Relaxed structures: La2Cu3Ga4Ge

One point defect at a time was put into La2Cu3Ga4Ge: Cu vacancy (4-fold site); Ge-on-Cu antisite (4-fold site). The perfect cell has 40 atoms. Its lattice was held, and the atoms relaxed.

La2Cu3Ga4Ge (P-4m2), relaxed in r2SCAN:
{"group": "P-4m2", "cell": {"a": 4.251, "c": 10.332}, "sites": [["Cu", "1a", 0, 0, 0], ["Cu", "2g", 0, 0.5, 0.626], ["Ga", "1c", 0.5, 0.5, 0.5], ["Ga", "1d", 0, 0, 0.5], ["Ga", "2g", 0, 0.5, 0.8606], ["Ge", "1b", 0.5, 0.5, 0], ["La", "2g", 0, 0.5, 0.2524]]}

La2Cu3Ga4Ge (P-4m2), relaxed in PBEsol:
{"group": "P-4m2", "cell": {"a": 4.219, "c": 10.218}, "sites": [["Cu", "1a", 0, 0, 0], ["Cu", "2g", 0, 0.5, 0.6257], ["Ga", "1c", 0.5, 0.5, 0.5], ["Ga", "1d", 0, 0, 0.5], ["Ga", "2g", 0, 0.5, 0.8596], ["Ge", "1b", 0.5, 0.5, 0], ["La", "2g", 0, 0.5, 0.2524]]}

A neutral Cu vacancy (4-fold site) in La2Cu3Ga4Ge (P-4m2), 40-atom cell, relaxed in r2SCAN:
{"group": "I-4m2", "cell": {"a": 8.502, "c": 20.664}, "sites": [["Cu", "2b", 0, 0, 0.5], ["Cu", "4f", 0, 0.5, 0.0013], ["Cu", "8i", 0, 0.2485, 0.8138], ["Cu", "8i", 0, 0.2502, 0.3131], ["Ga", "2c", 0, 0.5, 0.25], ["Ga", "2d", 0, 0.5, 0.75], ["Ga", "4e", 0, 0, 0.2495], ["Ga", "8h", 0.2498, 0.2502, 0.25], ["Ga", "8i", 0, 0.2495, 0.4305], ["Ga", "8i", 0, 0.2622, 0.9302], ["Ge", "8g", 0.248, 0.248, 0], ["La", "8i", 0, 0.2475, 0.628], ["La", "8i", 0, 0.2512, 0.1264]]}

A neutral Cu vacancy (4-fold site) in La2Cu3Ga4Ge (P-4m2), 40-atom cell, relaxed in PBEsol:
{"group": "I-4m2", "cell": {"a": 8.438, "c": 20.437}, "sites": [["Cu", "2b", 0, 0, 0.5], ["Cu", "4f", 0, 0.5, 0.0016], ["Cu", "8i", 0, 0.2487, 0.8138], ["Cu", "8i", 0, 0.25, 0.3128], ["Ga", "2c", 0, 0.5, 0.25], ["Ga", "2d", 0, 0.5, 0.75], ["Ga", "4e", 0, 0, 0.2494], ["Ga", "8h", 0.2499, 0.2501, 0.25], ["Ga", "8i", 0, 0.2492, 0.4298], ["Ga", "8i", 0, 0.261, 0.9301], ["Ge", "8g", 0.249, 0.249, 0], ["La", "8i", 0, 0.248, 0.6278], ["La", "8i", 0, 0.2513, 0.1263]]}

A neutral Ge-on-Cu antisite (4-fold site) in La2Cu3Ga4Ge (P-4m2), 40-atom cell, relaxed in r2SCAN:
{"group": "I-4m2", "cell": {"a": 8.502, "c": 20.664}, "sites": [["Cu", "2b", 0, 0, 0.5], ["Cu", "4f", 0, 0.5, 0.0041], ["Cu", "8i", 0, 0.2496, 0.311], ["Cu", "8i", 0, 0.25, 0.8141], ["Ga", "2c", 0, 0.5, 0.25], ["Ga", "2d", 0, 0.5, 0.75], ["Ga", "4e", 0, 0, 0.2487], ["Ga", "8h", 0.2492, 0.2508, 0.75], ["Ga", "8i", 0, 0.2497, 0.4267], ["Ga", "8i", 0, 0.2643, 0.9312], ["Ge", "2a", 0, 0, 0], ["Ge", "8g", 0.2391, 0.2391, 0.5], ["La", "8i", 0, 0.2478, 0.1266], ["La", "8i", 0, 0.2487, 0.6282]]}

A neutral Ge-on-Cu antisite (4-fold site) in La2Cu3Ga4Ge (P-4m2), 40-atom cell, relaxed in PBEsol:
{"group": "I-4m2", "cell": {"a": 8.438, "c": 20.437}, "sites": [["Cu", "2b", 0, 0, 0.5], ["Cu", "4f", 0, 0.5, 0.0042], ["Cu", "8i", 0, 0.2497, 0.3108], ["Cu", "8i", 0, 0.25, 0.8138], ["Ga", "2c", 0, 0.5, 0.25], ["Ga", "2d", 0, 0.5, 0.75], ["Ga", "4e", 0, 0, 0.2487], ["Ga", "8h", 0.2493, 0.2507, 0.75], ["Ga", "8i", 0, 0.25, 0.4264], ["Ga", "8i", 0, 0.2654, 0.9304], ["Ge", "2a", 0, 0, 0], ["Ge", "8g", 0.2399, 0.2399, 0.5], ["La", "8i", 0, 0.2474, 0.1264], ["La", "8i", 0, 0.2483, 0.628]]}
